Crystal record: MgZnHg4Te6 (Cm)

MgZnHg4Te6 was built from MgHg2Se3 (Imm2) by replacing 50% of the Mg by Zn in an ordered pattern, then replacing Se by Te.

We optimised the atoms and lattice with plane-wave HSE06 in VASP, keeping the symmetry. For comparison we relaxed it with r2SCAN (VASP) and the machine-learned potential PET-OMat-S+D3(BJ).

Computing times, on virtual CPUs of a shared Intel Xeon server
Method | k-points | One run
HSE06 (VASP) | 2×2×2 | 8.4 min on 4 CPUs
r2SCAN (VASP) | 4×4×4 | 4.3 min on 6 CPUs
r2SCANh (VASP) | 2×2×2 | 96 s on 12 CPUs
PET-OMat-S+D3(BJ) | n/a | under 1 s on 1 CPU
One run is the wall time to compute the 12-atom cell from scratch, at fixed geometry with those k-points, plus any analysis of its bands, orbitals and charges, which differs between methods. Semilocal runs correct the energies, forces and stresses of HSE06 (VASP) for a coarse k-mesh, and a single run's time leaves them out.

Spin-orbit coupling is left out of the properties listed below, though the crystal holds Hg and Te. The HSE06 k-mesh is coarse, which can put its gap about 0.05 eV off.

The crystal is monoclinic (Cm). Its primitive cell in extended XYZ format, in Å:
12
Lattice="-4.5907 0 -6.4619 -4.5912 0 6.4623 -2.2954 6.8614 -3.231" pbc="T T T"
Zn -4.585 0 6.441
Mg -4.599 0 -0.001
Te -6.967 0 1.501
Te -2.22 0 1.477
Te -6.884 4.681 1.653
Te -6.888 4.591 -4.834
Te -9.179 2.181 -1.578
Te -4.593 2.27 -1.603
Hg -6.886 2.241 -3.253
Hg -6.885 2.29 3.2
Hg -9.18 4.572 -0.031
Hg -4.591 4.621 -0.022

Property | HSE06 | r2SCAN | PET-OMat-S+D3(BJ)
Band gap (eV) | 0.74 | 0.32 | n/a
Formation energy (eV/atom) | −0.452 | −0.389 | −0.246
Volume per atom (Å³) | 33.93 | 33.94 | 33.48
Bulk modulus (GPa) | n/a | n/a | 40
Harmonic-mean electron mass (m_e) | n/a | 0.032 | n/a

In HSE06 the gap is direct; the valence edge is mainly Te p; the conduction edge is mainly Hg s and Te s. PBEsol in the program VASP disagrees on the band gap, giving 0.00 eV.

At 0 K, PET-OMat-S+D3(BJ) finds no imaginary vibration at the zone centre.